Cu2FBr (Pmmn)

This crystal was derived from Ag2FBr (Pmmn; itself made from AgBr by substitution) by replacing Ag by Cu.

Method
Structure relaxed by PBE in the program VASP.

Computing times, on virtual CPUs of a shared server
Method | k-points | One run
PBE (VASP) | 12×8×6 | 3.2 min on 4 CPUs
One run is the wall time to compute the 8-atom cell from scratch, at fixed geometry with those k-points, plus any analysis of its bands, orbitals and charges, which differs between methods.

A machine-learned potential finds that this structure, once disturbed, distorts and gains at least 92 meV per atom. The density of states is a broadened average over interpolated bands, and can be 20% or more from the value at the Fermi level itself. The orbitals' densities at the program's own Fermi level add up to more than the PBE density of states. Two such values in three are over 10% too low, and some by half. The formation energy's elemental references include the Br2 molecule.

Structure
The crystal is orthorhombic (Pmmn). Its primitive cell in extended XYZ format, in Å:
8
Lattice="3.6637 0 0 0 5.0596 0 0 0 6.7608" pbc="T T T"
F 0 2.53 0.817
F 1.832 0 5.944
Br 0 2.53 4.444
Br 1.832 0 2.317
Cu 0 0 4.519
Cu 1.832 2.53 2.242
Cu 0 0 0.47
Cu 1.832 2.53 6.29

Properties
Property | PBE
Formation energy (eV/atom) | −0.481
Volume per atom (Å³) | 15.67
Density of states at E_F (states/eV per atom) | 0.11

It has no band gap in PBE, and the states at the Fermi level are mainly Cu d. The machine-learned potential PET-MAD-S 1.6 has no result, as it relaxes the crystal to another structure.